Relaxed structures: Zr2Ta3

One point defect at a time was put into Zr2Ta3: Ta vacancy (14-fold site); Zr vacancy. The perfect cell has 35 atoms. Its lattice was held, and the atoms relaxed.

A neutral Ta vacancy (14-fold site) in Zr2Ta3 (R-3m), 35-atom cell, relaxed in PBEsol (VASP):
{"group": "R-3", "cell": {"a": 12.581, "c": 14.644}, "sites": [["Ta", "6c", 0, 0, 0.3234], ["Ta", "18f", 0.0437, 0.2408, 0.6621], ["Ta", "18f", 0.0484, 0.2422, 0.054], ["Ta", "18f", 0.049, 0.2339, 0.2555], ["Zr", "6c", 0, 0, 0.1081], ["Zr", "18f", 0.0434, 0.2214, 0.4529], ["Zr", "18f", 0.0442, 0.2386, 0.8579]]}

A neutral Zr vacancy in Zr2Ta3 (R-3m), 35-atom cell, relaxed in PBEsol (VASP):
{"group": "R3", "cell": {"a": 12.581, "c": 14.644}, "sites": [["Ta", "3a", 0, 0, 0.0057], ["Ta", "3a", 0, 0, 0.3993], ["Ta", "3a", 0, 0, 0.6724], ["Ta", "9b", 0.0464, 0.239, 0.2617], ["Ta", "9b", 0.0512, 0.2486, 0.6635], ["Ta", "9b", 0.0523, 0.2346, 0.0588], ["Ta", "9b", 0.131, 0.7128, 0.6066], ["Ta", "9b", 0.1437, 0.7135, 0.3976], ["Ta", "9b", 0.1454, 0.7091, 0.9999], ["Zr", "3a", 0, 0, 0.2036], ["Zr", "9b", 0.0345, 0.1771, 0.854], ["Zr", "9b", 0.047, 0.2566, 0.4599], ["Zr", "9b", 0.1415, 0.7202, 0.8029], ["Zr", "9b", 0.1671, 0.7111, 0.2029]]}
